Crystal record: Ti3TaC2As2 (P3m1)

The starting structure is a calculated one from the Open Quantum Materials Database.

How was it computed?
Structure relaxed by r2SCAN in our DFT code. Relaxed separately: PBEsol (our DFT code).

Computing times, on virtual CPUs of a shared AMD EPYC server
Method | k-points | One run
r2SCAN (our DFT code) | 13×13×3 | 62 s on 1 CPU
PBEsol (our DFT code) | 13×13×3 | 40 s on 1 CPU
rSCAN (GPAW) | 13×13×3 | not given
TM (VASP) | 13×13×3 | not given
HSE06 (our DFT code) | 11×11×3 | 61 s on 6 CPUs
HSEsol+SOC (our DFT code) | 11×11×3 | 2.8 min on 16 CPUs
RPA@r2SCAN (VASP) | n/a | not given
One run is the wall time to compute the 8-atom cell from scratch, at fixed geometry with those k-points, plus any analysis of its bands, orbitals and charges, which differs between methods. The RPA's time for a cell covers about twenty starts of its program, on the primitive cell and several k-meshes, which count as one run.

The formation energy's elemental references include diamond-cubic C. The resistivity is only the part that phonons cause in a perfect, ordered crystal, by the Boltzmann equation with harmonic phonons and no thermal expansion. In tests, half of 74 compounds measured 1.1 to 2 times r2SCAN's value, or 1.2 to 2.1 times PBEsol's, in part from their defects. A quarter measured more, carbides often several times as much, and a few about a third less than was computed. Spin-orbit coupling is left out, and can matter with Ta: in tests with Ta, W, Re, Ir and Pt, leaving it out put the resistivity 4 to 36% low. The mean over directions is the inverse of the mean conductivity, and is near a polycrystal's value.

Where are the atoms?
data_Ti3TaC2As2
_symmetry_space_group_name_H-M 'P3m1'
_symmetry_Int_Tables_number 156
_cell_length_a 3.246
_cell_length_b 3.246
_cell_length_c 11.828
_cell_angle_alpha 90
_cell_angle_beta 90
_cell_angle_gamma 120
loop_
_atom_site_label
_atom_site_fract_x
_atom_site_fract_y
_atom_site_fract_z
C1 0.6667 0.3333 0.4027
C2 0.6667 0.3333 0.9074
Ti1 0 0 0.0017
Ti2 0 0 0.3074
Ti3 0.3333 0.6667 0.498
As1 0 0 0.6512
As2 0.3333 0.6667 0.1546
Ta1 0.3333 0.6667 0.8082

What is known of its stability?
At 0 K, r2SCAN finds no imaginary vibration in a supercell of 400 atoms. The RPA's numerical error is about 5 meV per atom in a crystal with a clear gap and 15 in one without, or at times three times that, so it doesn't resolve smaller differences. In RPA@r2SCAN (VASP), at the r2SCAN geometry, this crystal's formation energy from the elements is −0.901 eV/atom.

What does the calculation predict?
Property | Method and value
Formation energy (eV/atom) | r2SCAN gives −0.990, PBEsol gives −0.934
Volume per atom (Å³) | r2SCAN gives 13.49, PBEsol gives 13.17
Resistivity from phonons at 300 K (mean over directions), in μΩ cm | r2SCAN gives 48.8, PBEsol gives 53.5
Bulk modulus (GPa) | PBEsol gives 195

It has no band gap in r2SCAN. It has none in HSE06 or HSEsol+SOC either.